Crystal record: Mg2HgZnS4 (I-42m)

The starting structure is a calculated one from the Alexandria database (agm004873005).

Our DFT code relaxed the cell in r2SCAN, with our DFT code's soft PAW datasets, plane waves to 500 eV, Gaussian smearing of 0.02 eV. That geometry also served for the hybrid HSE06 (VASP). A copy was also relaxed with PBEsol (our DFT code).

Computing times, on virtual CPUs of a shared AMD EPYC server
Method | k-points | One run
r2SCAN (our DFT code) | 6×6×6 | 54 s on 1 CPU
PBEsol (our DFT code) | 6×6×6 | 28 s on 1 CPU
r2SCAN+rVV10 (VASP) | 6×6×6 | not given
M06-2X (VASP) | 3×3×3 | not given
HSE06 (VASP) | 3×3×3 | not given
One run is the wall time to compute the 8-atom cell from scratch, at fixed geometry with those k-points, plus any analysis of its bands, orbitals and charges, which differs between methods.

Spin-orbit coupling is left out of the properties listed below, though the crystal holds Hg. The formation energy's elemental references include the S8 molecule.

Band gap (eV): r2SCAN gives 2.19, HSE06 gives 2.81, PBEsol gives 1.69
Formation energy (eV/atom): r2SCAN gives −1.133, PBEsol gives −0.963
Volume per atom (Å³): r2SCAN gives 22.58, PBEsol gives 22.26
Mean static permittivity: r2SCAN gives 9.3, PBEsol gives 9.5
Bulk modulus (GPa): PBEsol gives 63
Harmonic-mean electron mass (m_e): r2SCAN gives 0.224, PBEsol gives 0.187

In r2SCAN the gap is direct; the valence edge is mainly S p. M06-2X typically makes a semiconductor's gap 2.3 eV too wide. The hybrid M06-2X in the program VASP disagrees on the band gap, giving 5.18 eV. VdW-DF2 in the program VASP disagrees on the volume per atom, giving 24.36 Å³.

At 0 K, r2SCAN finds no imaginary vibration at the zone centre.

The crystal is tetragonal (I-42m). Its primitive cell in extended XYZ format, in Å:
8
Lattice="-2.8455 2.8455 5.5768 2.8455 -2.8455 5.5768 2.8455 2.8455 -5.5768" pbc="T T T"
Mg 2.846 0 2.788
Mg 0 2.846 2.788
S 1.323 -1.323 4.172
S 1.522 1.522 1.405
S -1.323 1.323 4.172
S 1.323 1.323 6.982
Zn 0 0 5.577
Hg 0 0 0

Mg has 4 S at 2.45 Å; Zn has 4 S at 2.34 Å; Hg has 4 S at 2.57 Å.